Relaxed structures: Hf2ZrGeO8

In Hf2ZrGeO8, every Ge atom was replaced by Si, Nb or Sn. Each began in the structure of Hf2ZrGeO8, and the atoms and the lattice relaxed within its symmetry.

Hf2ZrNbO8 (R3m), unstable to distortion according to a learned potential, relaxed in r2SCAN:
{"group": "R3m", "cell": {"a": 3.565, "c": 35.037}, "sites": [["Hf", "3a", 0, 0, 0.2497], ["Hf", "3a", 0, 0, 0.4993], ["Nb", "3a", 0, 0, 0.7502], ["O", "3a", 0, 0, 0.0641], ["O", "3a", 0, 0, 0.187], ["O", "3a", 0, 0, 0.3125], ["O", "3a", 0, 0, 0.4366], ["O", "3a", 0, 0, 0.562], ["O", "3a", 0, 0, 0.6888], ["O", "3a", 0, 0, 0.8118], ["O", "3a", 0, 0, 0.9373], ["Zr", "3a", 0, 0, 0.0007]]}

Hf2ZrNbO8 (R3m), unstable to distortion according to a learned potential, relaxed in PBE:
{"group": "R3m", "cell": {"a": 3.589, "c": 35.253}, "sites": [["Hf", "3a", 0, 0, 0.5008], ["Hf", "3a", 0, 0, 0.7502], ["Nb", "3a", 0, 0, 0.2499], ["O", "3a", 0, 0, 0.0625], ["O", "3a", 0, 0, 0.1884], ["O", "3a", 0, 0, 0.3112], ["O", "3a", 0, 0, 0.438], ["O", "3a", 0, 0, 0.5637], ["O", "3a", 0, 0, 0.6873], ["O", "3a", 0, 0, 0.813], ["O", "3a", 0, 0, 0.9358], ["Zr", "3a", 0, 0, 0.9992]]}

Hf2ZrNbO8 (R3m), held on the lattice of Hf2ZrGeO8, relaxed in r2SCAN:
{"group": "R3m", "cell": {"a": 3.557, "c": 34.183}, "sites": [["Hf", "3a", 0, 0, 0.2497], ["Hf", "3a", 0, 0, 0.4993], ["Nb", "3a", 0, 0, 0.7502], ["O", "3a", 0, 0, 0.0647], ["O", "3a", 0, 0, 0.1867], ["O", "3a", 0, 0, 0.3128], ["O", "3a", 0, 0, 0.4361], ["O", "3a", 0, 0, 0.5623], ["O", "3a", 0, 0, 0.6884], ["O", "3a", 0, 0, 0.8121], ["O", "3a", 0, 0, 0.9371], ["Zr", "3a", 0, 0, 0.0007]]}

Hf2ZrNbO8 (R3m), held on the lattice of Hf2ZrGeO8, relaxed in PBE:
{"group": "R3m", "cell": {"a": 3.576, "c": 34.747}, "sites": [["Hf", "3a", 0, 0, 0.2498], ["Hf", "3a", 0, 0, 0.4992], ["Nb", "3a", 0, 0, 0.75], ["O", "3a", 0, 0, 0.0644], ["O", "3a", 0, 0, 0.1869], ["O", "3a", 0, 0, 0.3128], ["O", "3a", 0, 0, 0.4361], ["O", "3a", 0, 0, 0.5621], ["O", "3a", 0, 0, 0.6887], ["O", "3a", 0, 0, 0.8118], ["O", "3a", 0, 0, 0.9374], ["Zr", "3a", 0, 0, 0.0008]]}
